Relaxed structures: Mn5Co6Ga

In Mn5Co6Ga, every Mn atom was replaced by Fe or Cu. Each began in the structure of Mn5Co6Ga, and the atoms and the lattice relaxed within its symmetry.

Mn5Co6Ga (Cmmm), spin-polarized, relaxed in r2SCAN:
{"group": "Cmmm", "cell": {"a": 4.007, "b": 12.037, "c": 5.688}, "sites": [["Co", "4l", 0, 0.5, 0.2424], ["Co", "8n", 0, 0.1684, 0.2477], ["Ga", "2d", 0, 0, 0.5], ["Mn", "2a", 0, 0, 0], ["Mn", "4i", 0, 0.3331, 0], ["Mn", "4j", 0, 0.3352, 0.5]]}

Fe5Co6Ga (Cmmm), spin-polarized, relaxed in r2SCAN:
{"group": "Cmmm", "cell": {"a": 4.019, "b": 12.062, "c": 5.683}, "sites": [["Co", "4l", 0, 0.5, 0.2431], ["Co", "8n", 0, 0.1693, 0.2473], ["Fe", "2a", 0, 0, 0], ["Fe", "4i", 0, 0.3327, 0], ["Fe", "4j", 0, 0.3349, 0.5], ["Ga", "2d", 0, 0, 0.5]]}

Fe5Co6Ga (Cmmm), spin-polarized, relaxed in HSEsol:
{"group": "Cmmm", "cell": {"a": 4.001, "b": 12.033, "c": 5.655}, "sites": [["Co", "4l", 0, 0.5, 0.2432], ["Co", "8n", 0, 0.1692, 0.2473], ["Fe", "2a", 0, 0, 0], ["Fe", "4i", 0, 0.3327, 0], ["Fe", "4j", 0, 0.335, 0.5], ["Ga", "2d", 0, 0, 0.5]]}

Cu5Co6Ga (Cmmm), spin-polarized, relaxed in HSEsol (doubtful):
{"group": "Cmmm", "cell": {"a": 3.67, "b": 9.75, "c": 7.838}, "sites": [["Co", "4l", 0, 0.5, 0.2469], ["Co", "8n", 0, 0.167, 0.2478], ["Cu", "2a", 0, 0, 0], ["Cu", "4i", 0, 0.3332, 0], ["Cu", "4j", 0, 0.3317, 0.5], ["Ga", "2d", 0, 0, 0.5]]}

Cu5Co6Ga (Cmmm), spin-polarized, relaxed in HSE06 (doubtful):
{"group": "Cmmm", "cell": {"a": 3.725, "b": 9.868, "c": 7.98}, "sites": [["Co", "4l", 0, 0.5, 0.2473], ["Co", "8n", 0, 0.1671, 0.2481], ["Cu", "2a", 0, 0, 0], ["Cu", "4i", 0, 0.3332, 0], ["Cu", "4j", 0, 0.332, 0.5], ["Ga", "2d", 0, 0, 0.5]]}
